Relaxed structures: TaMoSe4

The amount of Bi in TaMoSe4 was varied, by putting it in place of one Se atom (site 1 of 4) in cells of 36 and 12 atoms. In each cell the atoms and the lattice relaxed.

TaMoSe4 (P-3m1), relaxed in rev-vdW-DF2 (VASP):
{"group": "P-3m1", "cell": {"a": 3.377, "c": 25.887}, "sites": [["Mo", "2d", "1/3", "2/3", 0.376], ["Se", "2d", "1/3", "2/3", 0.0602], ["Se", "2d", "1/3", "2/3", 0.1921], ["Se", "2d", "1/3", "2/3", 0.5603], ["Se", "2d", "1/3", "2/3", 0.6878], ["Ta", "2d", "1/3", "2/3", 0.8739]]}

Bi substituting for Se (site 1 of 4) in TaMoSe4 (P-3m1), 4.17% Bi, relaxed in rev-vdW-DF2 (VASP):
{"group": "P31m", "cell": {"a": 5.814, "c": 26.376}, "sites": [["Bi", "1a", 0, 0, 0.206], ["Mo", "1a", 0, 0, 0.3814], ["Mo", "2b", "1/3", "2/3", 0.382], ["Mo", "3c", 0, 0.3333, 0.6265], ["Se", "1a", 0, 0, 0.0533], ["Se", "1a", 0, 0, 0.5637], ["Se", "1a", 0, 0, 0.6894], ["Se", "2b", "1/3", "2/3", 0.0524], ["Se", "2b", "1/3", "2/3", 0.1844], ["Se", "2b", "1/3", "2/3", 0.5637], ["Se", "2b", "1/3", "2/3", 0.6894], ["Se", "3c", 0, 0.3327, 0.4447], ["Se", "3c", 0, 0.3332, 0.9362], ["Se", "3c", 0, 0.3335, 0.8062], ["Se", "3c", 0, 0.3348, 0.3189], ["Ta", "1a", 0, 0, 0.8711], ["Ta", "2b", "1/3", "2/3", 0.8712], ["Ta", "3c", 0, 0.3325, 0.1171]]}

Bi substituting for Se (site 1 of 4) in TaMoSe4 (P-3m1), 12.5% Bi, relaxed in rev-vdW-DF2 (VASP):
12
Lattice="3.347 0 0 -1.6735 2.8986 0 0 0 26.8961" pbc="T T T"
Se 0 1.932 1.248
Ta 1.673 0.966 2.952
Bi 0 1.932 5.357
Se 1.673 0.966 8.741
Mo 0 1.932 10.403
Se 1.673 0.966 12.067
Se 0 1.932 15.206
Mo 1.673 0.966 16.867
Se 0 1.932 18.529
Se 1.673 0.966 21.616
Ta 0 1.932 23.336
Se 1.673 0.966 25.052
